Crystal record: Tb2FeSi2 (C2/m)

The starting structure is Materials Project mp-31094.

VASP relaxed the atoms and the lattice in PBE, with PBE PAW potentials (Si, Fe_pv, Tb_3), a 520 eV cutoff, Gaussian smearing of 0.1 eV and 7×7×3 k-points along the computed cell's own vectors. The spins are collinear and spin–orbit coupling is left out, so no moment has an orbital part. An atom's moment is the part within a sphere round it, so the atoms' moments needn't add up to the cell's. In a test, a search of spin orders like the one below ended with antiparallel spins for three in four known antiferromagnets, and with parallel ones for seven in eight ferromagnets.

Computing times, on virtual CPUs of a shared server
Method | k-points | Work | Runs | Total CPU time
PBE (VASP) | 7×7×3 | 1 cell of 10 atoms, relaxed | 6 | 3.5 h
A total includes any relaxation, mostly from another method's geometry, and further runs for band edges, spin states, other properties or references, whose cells and meshes can differ.

The 4f electrons of Tb are frozen in the core, as in Tb³⁺, so no computed moment includes theirs. By Hund's rules the free ion has 9 μB, from spin and orbit together, and a crystal's field can lower that. The PBE formation energy is against the pure elements, each relaxed by the same method, and has no fitted corrections. In a test on known compounds, such values lay typically 0.05 eV per atom from measured enthalpies, and over 0.18 in one case of ten. It doesn't show whether the crystal is stable against other compounds.

The crystal is monoclinic (C2/m). Its 10-atom cell in extended XYZ format, in Å:
10
Lattice="5.2961 -2.0717 -0.0028 5.2961 2.0717 -0.0028 -4.9494 0 8.7136" pbc="T T T"
Si 0.956 0 7.599
Si 4.687 0 1.109
Si 4.175 0 4.92
Si 1.468 0 3.788
Fe -0.194 0 5.426
Fe 5.837 0 3.282
Tb 4.176 0 7.773
Tb 1.467 0 0.935
Tb -3.311 0 5.857
Tb 8.954 0 2.851

Spin moments in μB, without the 4f electrons of Tb, in the same order of atoms:
PBE: 0.00 0.00 0.00 0.00 0.00 0.00 0.00 0.00 0.00 0.00

Net spin moment of the 10-atom cell, without the 4f electrons of Tb: PBE gives 0.00 μB
Formation energy: PBE gives −0.690 eV/atom
Volume: PBE gives 19.12 Å³ per atom

In PBE the state given has no atom with a moment of 0.1 μB or more, and no gap or one of under 0.1 eV. Its spins started with sizes of 3 μB on Fe. The crystal was first relaxed from a start with parallel spins, and two other patterns of signs were then tried at that geometry. The first state is the one given. The nearest other had antiparallel spins that cancel, and lay within 1 meV per atom of Fe of it, above or below. So small a difference leaves the true order open. The relaxation kept the symmetry of the atoms and their starting spins. Any distortions of under 0.02 Å were then averaged out.